V3Co4Ge4 (Immm)

This crystal was modelled from Zr3Co4Ge4 (Immm) by replacing Zr by V.

We optimised the atoms and lattice with plane-wave r2SCAN in VASP, keeping the symmetry. For comparison we relaxed it with PBEsol (GPAW) and the machine-learned potential PET-OMat-S.

Computing times, on virtual CPUs of a shared Intel Xeon server
Method | k-points | One run
r2SCAN (VASP) | 8×8×8 | not given
PBEsol (GPAW) | 8×8×8 | 4.1 min on 8 CPUs
PET-OMat-S | n/a | under 1 s on 1 CPU
One run is the wall time to compute the 11-atom cell from scratch, at fixed geometry with those k-points, plus any analysis of its bands, orbitals and charges, which differs between methods.

The properties listed below are for a state with no moment on Co. The density of states is a broadened average over interpolated bands, and can be 20% or more from the value at the Fermi level itself.

The crystal is orthorhombic (Immm). Its primitive cell in extended XYZ format, in Å:
11
Lattice="-3.6469 0 0 0 6.4413 0 1.8235 -3.2206 -6.0148" pbc="T T T"
Co -1.823 5.127 -2.151
Co 0 -1.906 -3.864
Co -1.823 1.314 -2.151
Co 0 1.906 -3.864
Ge -1.823 4.514 0
Ge -1.823 1.928 0
Ge -1.823 3.221 -3.457
Ge 0 0 -2.558
V 0 0 0
V 0 3.221 -1.487
V -1.823 0 -4.528

Formation energy (eV/atom): r2SCAN gives −0.114, PBEsol gives −0.236, PET-OMat-S gives −0.199
Volume per atom (Å³): r2SCAN gives 12.84, PBEsol gives 12.81, PET-OMat-S gives 13.26
Bulk modulus (GPa): PET-OMat-S gives 166
Density of states within 0.4 eV of E_F (states/eV per atom): r2SCAN gives 0.93, PBEsol gives 1.06

It has no band gap in r2SCAN, and the states at the Fermi level are mainly V d and Co d.

At 0 K, PET-OMat-S finds it unstable, with imaginary vibration at the zone centre (down to 64i cm⁻¹).